Computed properties of MoWGa4Sb2O16 (Immm)

This crystal was derived from MoIn2SbO8 (Cmmm) by replacing In by Ga, then replacing 50% of the Mo by W in an ordered pattern.

Method
VASP relaxed the cell in r2SCAN, with PBE PAW potentials (O, Ga_d, Mo_sv, Sb, W_sv), a 520 eV cutoff, Gaussian smearing of 0.1 eV. A copy was also relaxed with PBEsol (Quantum ESPRESSO) and the machine-learned potential MACE-MPA-0.

Computing times, on virtual CPUs of a shared AMD EPYC server
Method | k-points | One run
r2SCAN (VASP) | 6×6×6 | not given
PBEsol (Quantum ESPRESSO) | 6×6×6 | 6.6 min on 16 CPUs
MACE-MPA-0 | n/a | under 1 s on 1 CPU
PBEsol+DMFT (w2dynamics) | 6×6×6 | not given
One run is the wall time to compute the 24-atom cell from scratch, at fixed geometry with those k-points, plus any analysis of its bands, orbitals and charges, which differs between methods. DMFT's k-points and times are for primitive cells, which can have fewer atoms, and one run covers its bands and all the iterations of its loop.

A review of the runs doubts the band gap, as a missing or small moment may come from starting with too little spin, or none.

Structure
Orthorhombic, Immm (No. 71), with a = 6.412 Å, b = 6.549 Å, c = 12.321 Å
O 4e (0.200, 0, 0), 4f (0.200, 0, 1/2), 8m (0.192, 0, 0.2504), 8l (0, 0.307, 0.3789), 8l (0, 0.304, 0.1226)
W 2b (1/2, 0, 0)
Mo 2d (0, 1/2, 0)
Ga 4i (0, 0, 0.1256), 4i (0, 0, 0.3752)
Sb 4j (0, 1/2, 0.2484)

Ga has 6 O at 1.97 to 2.01 Å; Sb has 6 O at 1.98 to 2.05 Å; Mo has 6 O at 1.92 to 1.98 Å.

Properties
Formation energy (eV/atom): r2SCAN gives −1.973, PBEsol gives −1.813
Volume per atom (Å³): r2SCAN gives 10.78, PBEsol gives 10.86, MACE-MPA-0 gives 11.25
Bulk modulus (GPa): MACE-MPA-0 gives 185

It has no band gap in r2SCAN. Dynamical mean-field theory (PBEsol+DMFT in w2dynamics; U = 3.7 eV and J = 0.53 eV on Mo d; a static U of 8 eV on O p and 2 eV on Sb p) describes the paramagnet at 600 K. Such results depend on U and J, and some true Mott insulators stay metals. The paramagnet is a bad metal, in which d electrons of Mo scatter too strongly to form quasiparticles, so it has no mass enhancement. It has unscreened d moments of up to 1.4 μB.

Stability
At 0 K, MACE-MPA-0 finds no imaginary vibration at the zone centre. Its r2SCAN energy of mixing from MoGa2SbO8 and WGa2SbO8 in the Cmmm structure is +10 meV/atom.